Relaxed structures: LiBC5

The amount of Ni in LiBC5 was varied, by putting it in place of one Li atom in cells of 42 and 28 atoms. In each cell the atoms and the lattice relaxed.

Ni substituting for Li in LiBC5 (Amm2), 16.7% Ni, spin-polarized, relaxed in PBE (Quantum ESPRESSO):
{"group": "Imm2", "cell": {"a": 7.587, "b": 7.634, "c": 13.302}, "sites": [["B", "4c", 0.2426, 0.5, 0.1118], ["B", "4c", 0.2451, 0, 0.9443], ["B", "4c", 0.2499, 0, 0.2773], ["C", "4c", 0.2437, 0, 0.0595], ["C", "4c", 0.2469, 0.5, 0.892], ["C", "4c", 0.2492, 0.5, 0.2266], ["C", "8e", 0.2393, 0.3284, 0.0525], ["C", "8e", 0.2435, 0.3335, 0.9434], ["C", "8e", 0.2435, 0.1666, 0.1109], ["C", "8e", 0.2465, 0.1721, 0.8861], ["C", "8e", 0.2481, 0.1721, 0.2192], ["C", "8e", 0.2497, 0.1667, 0.7775], ["Li", "2a", 0, 0, 0.1659], ["Li", "2a", 0, 0, 0.4983], ["Li", "2a", 0, 0, 0.8283], ["Li", "2b", 0, 0.5, 0.3307], ["Li", "2b", 0, 0.5, 0.6624], ["Ni", "2b", 0, 0.5, 0.033]]}

Ni substituting for Li in LiBC5 (Amm2), 25% Ni, spin-polarized, relaxed in PBE (Quantum ESPRESSO):
{"group": "Amm2", "cell": {"a": 7.632, "b": 7.521, "c": 8.877}, "sites": [["B", "4d", 0, 0.2433, 0.8331], ["B", "4e", 0.5, 0.2445, 0.0844], ["C", "4d", 0, 0.2478, 0.1613], ["C", "4e", 0.5, 0.2434, 0.9115], ["C", "8f", 0.1668, 0.2441, 0.0852], ["C", "8f", 0.1719, 0.2399, 0.9217], ["C", "8f", 0.328, 0.248, 0.1717], ["C", "8f", 0.3336, 0.2448, 0.8344], ["Li", "2a", 0, 0, 0.5023], ["Li", "2b", 0.5, 0, 0.2617], ["Li", "2b", 0.5, 0, 0.7501], ["Ni", "2a", 0, 0, 0.9533]]}
